Relaxed structures: Ti2SnPtS8

Biaxial strain was applied to Ti2SnPtS8 in the (001) plane. Positive strain is tensile. Indices refer to the conventional cell of the ordered crystal (P2/m). The atoms and the rest of the lattice relaxed, so that the only stress is the imposed one.

Ti2SnPtS8 (P2/m), unstable to distortion according to a learned potential, relaxed in rev-vdW-DF2 (VASP):
{"group": "P2/m", "cell": {"a": 6.099, "b": 3.517, "c": 11.165, "beta": 91.04}, "sites": [["Pt", "1a", 0, 0, 0], ["S", "2m", 0.3272, 0, 0.8777], ["S", "2m", 0.3481, 0, 0.3701], ["S", "2n", 0.1649, 0.5, 0.1193], ["S", "2n", 0.184, 0.5, 0.6315], ["Sn", "1c", 0, 0, 0.5], ["Ti", "1e", 0.5, 0.5, 0], ["Ti", "1h", 0.5, 0.5, 0.5]]}

Ti2SnPtS8 (P2/m), -1% biaxial strain in the (001) plane, relaxed in r2SCAN+D3(BJ) (VASP):
{"group": "P2/m", "cell": {"a": 6.0, "b": 3.472, "c": 11.5, "beta": 91.14}, "sites": [["Pt", "1a", 0, 0, 0], ["S", "2m", 0.3265, 0, 0.8803], ["S", "2m", 0.3463, 0, 0.3739], ["S", "2n", 0.1638, 0.5, 0.1168], ["S", "2n", 0.1794, 0.5, 0.6278], ["Sn", "1c", 0, 0, 0.5], ["Ti", "1e", 0.5, 0.5, 0], ["Ti", "1h", 0.5, 0.5, 0.5]]}

Ti2SnPtS8 (P2/m), -1% biaxial strain in the (001) plane, relaxed in rev-vdW-DF2 (VASP):
{"group": "P2/m", "cell": {"a": 6.038, "b": 3.482, "c": 11.301, "beta": 91.12}, "sites": [["Pt", "1a", 0, 0, 0], ["S", "2m", 0.3274, 0, 0.8775], ["S", "2m", 0.3481, 0, 0.3704], ["S", "2n", 0.1654, 0.5, 0.1198], ["S", "2n", 0.1833, 0.5, 0.6313], ["Sn", "1c", 0, 0, 0.5], ["Ti", "1e", 0.5, 0.5, 0], ["Ti", "1h", 0.5, 0.5, 0.5]]}

Ti2SnPtS8 (P2/m), -0.5% biaxial strain in the (001) plane, relaxed in r2SCAN+D3(BJ) (VASP):
{"group": "P2/m", "cell": {"a": 6.031, "b": 3.49, "c": 11.453, "beta": 91.14}, "sites": [["Pt", "1a", 0, 0, 0], ["S", "2m", 0.3262, 0, 0.8806], ["S", "2m", 0.3463, 0, 0.374], ["S", "2n", 0.1636, 0.5, 0.1164], ["S", "2n", 0.1794, 0.5, 0.6276], ["Sn", "1c", 0, 0, 0.5], ["Ti", "1e", 0.5, 0.5, 0], ["Ti", "1h", 0.5, 0.5, 0.5]]}

Ti2SnPtS8 (P2/m), -0.5% biaxial strain in the (001) plane, relaxed in rev-vdW-DF2 (VASP):
{"group": "P2/m", "cell": {"a": 6.069, "b": 3.5, "c": 11.23, "beta": 91.08}, "sites": [["Pt", "1a", 0, 0, 0], ["S", "2m", 0.3274, 0, 0.8776], ["S", "2m", 0.3481, 0, 0.3703], ["S", "2n", 0.1652, 0.5, 0.1196], ["S", "2n", 0.1837, 0.5, 0.6314], ["Sn", "1c", 0, 0, 0.5], ["Ti", "1e", 0.5, 0.5, 0], ["Ti", "1h", 0.5, 0.5, 0.5]]}

Ti2SnPtS8 (P2/m), +0.5% biaxial strain in the (001) plane, relaxed in r2SCAN+D3(BJ) (VASP):
{"group": "P2/m", "cell": {"a": 6.091, "b": 3.525, "c": 11.351, "beta": 91.12}, "sites": [["Pt", "1a", 0, 0, 0], ["S", "2m", 0.3258, 0, 0.8812], ["S", "2m", 0.3465, 0, 0.3741], ["S", "2n", 0.1633, 0.5, 0.1157], ["S", "2n", 0.1793, 0.5, 0.6275], ["Sn", "1c", 0, 0, 0.5], ["Ti", "1e", 0.5, 0.5, 0], ["Ti", "1h", 0.5, 0.5, 0.5]]}

Ti2SnPtS8 (P2/m), +0.5% biaxial strain in the (001) plane, relaxed in rev-vdW-DF2 (VASP):
{"group": "P2/m", "cell": {"a": 6.13, "b": 3.535, "c": 11.105, "beta": 91.01}, "sites": [["Pt", "1a", 0, 0, 0], ["S", "2m", 0.3271, 0, 0.878], ["S", "2m", 0.3481, 0, 0.3701], ["S", "2n", 0.1647, 0.5, 0.1191], ["S", "2n", 0.1843, 0.5, 0.6315], ["Sn", "1c", 0, 0, 0.5], ["Ti", "1e", 0.5, 0.5, 0], ["Ti", "1h", 0.5, 0.5, 0.5]]}

Ti2SnPtS8 (P2/m), +1% biaxial strain in the (001) plane, relaxed in r2SCAN+D3(BJ) (VASP):
{"group": "P2/m", "cell": {"a": 6.121, "b": 3.542, "c": 11.297, "beta": 91.11}, "sites": [["Pt", "1a", 0, 0, 0], ["S", "2m", 0.3256, 0, 0.8814], ["S", "2m", 0.3464, 0, 0.3741], ["S", "2n", 0.1631, 0.5, 0.1153], ["S", "2n", 0.1794, 0.5, 0.6274], ["Sn", "1c", 0, 0, 0.5], ["Ti", "1e", 0.5, 0.5, 0], ["Ti", "1h", 0.5, 0.5, 0.5]]}

Ti2SnPtS8 (P2/m), +1% biaxial strain in the (001) plane, relaxed in rev-vdW-DF2 (VASP):
{"group": "P2/m", "cell": {"a": 6.16, "b": 3.553, "c": 11.043, "beta": 90.99}, "sites": [["Pt", "1a", 0, 0, 0], ["S", "2m", 0.3269, 0, 0.8782], ["S", "2m", 0.348, 0, 0.37], ["S", "2n", 0.1644, 0.5, 0.1188], ["S", "2n", 0.1847, 0.5, 0.6316], ["Sn", "1c", 0, 0, 0.5], ["Ti", "1e", 0.5, 0.5, 0], ["Ti", "1h", 0.5, 0.5, 0.5]]}

Ti2SnPtS8 (P2/m), +1% biaxial strain in the (001) plane, other dimensions held, relaxed in r2SCAN+D3(BJ) (VASP):
{"group": "P2/m", "cell": {"a": 6.121, "b": 3.542, "c": 11.402, "beta": 91.15}, "sites": [["Pt", "1a", 0, 0, 0], ["S", "2m", 0.3254, 0, 0.8824], ["S", "2m", 0.3463, 0, 0.3752], ["S", "2n", 0.1631, 0.5, 0.1144], ["S", "2n", 0.1793, 0.5, 0.6265], ["Sn", "1c", 0, 0, 0.5], ["Ti", "1e", 0.5, 0.5, 0], ["Ti", "1h", 0.5, 0.5, 0.5]]}

Ti2SnPtS8 (P2/m), +1% biaxial strain in the (001) plane, other dimensions held, relaxed in rev-vdW-DF2 (VASP):
{"group": "P2/m", "cell": {"a": 6.16, "b": 3.553, "c": 11.165, "beta": 91.05}, "sites": [["Pt", "1a", 0, 0, 0], ["S", "2m", 0.3266, 0, 0.8793], ["S", "2m", 0.3479, 0, 0.3713], ["S", "2n", 0.1645, 0.5, 0.1176], ["S", "2n", 0.1845, 0.5, 0.6304], ["Sn", "1c", 0, 0, 0.5], ["Ti", "1e", 0.5, 0.5, 0], ["Ti", "1h", 0.5, 0.5, 0.5]]}
